Relaxed structures: ZnSiN2

Hydrostatic pressure was applied to ZnSiN2. The atoms and the lattice relaxed at each pressure.

ZnSiN2 (P3m1), relaxed in PBE+D2 (Quantum ESPRESSO):
{"group": "P3m1", "cell": {"a": 3.053, "c": 5.249}, "sites": [["N", "1a", 0, 0, 0.8366], ["N", "1c", "2/3", "1/3", 0.3958], ["Si", "1a", 0, 0, 0.5215], ["Zn", "1c", "2/3", "1/3", 0.9961]]}

ZnSiN2 (P3m1), at 6 GPa, relaxed in LDA (CP2K):
{"group": "P3m1", "cell": {"a": 2.987, "c": 5.133}, "sites": [["N", "1a", 0, 0, 0.8376], ["N", "1c", "2/3", "1/3", 0.3939], ["Si", "1a", 0, 0, 0.5202], ["Zn", "1c", "2/3", "1/3", 0.9983]]}

ZnSiN2 (P3m1), at 9 GPa, relaxed in PBE (GPAW):
{"group": "P3m1", "cell": {"a": 3.024, "c": 5.192}, "sites": [["N", "1a", 0, 0, 0.8381], ["N", "1c", "2/3", "1/3", 0.3939], ["Si", "1a", 0, 0, 0.5204], ["Zn", "1c", "2/3", "1/3", 0.9976]]}

ZnSiN2 (P3m1), at 9 GPa, relaxed in PBE+D2 (Quantum ESPRESSO):
{"group": "P3m1", "cell": {"a": 3.003, "c": 5.181}, "sites": [["N", "1a", 0, 0, 0.8367], ["N", "1c", "2/3", "1/3", 0.3937], ["Si", "1a", 0, 0, 0.5202], ["Zn", "1c", "2/3", "1/3", 0.9994]]}

ZnSiN2 (P3m1), at 9 GPa, relaxed in LDA (CP2K):
{"group": "P3m1", "cell": {"a": 2.973, "c": 5.115}, "sites": [["N", "1a", 0, 0, 0.8375], ["N", "1c", "2/3", "1/3", 0.3934], ["Si", "1a", 0, 0, 0.5198], ["Zn", "1c", "2/3", "1/3", 0.9993]]}
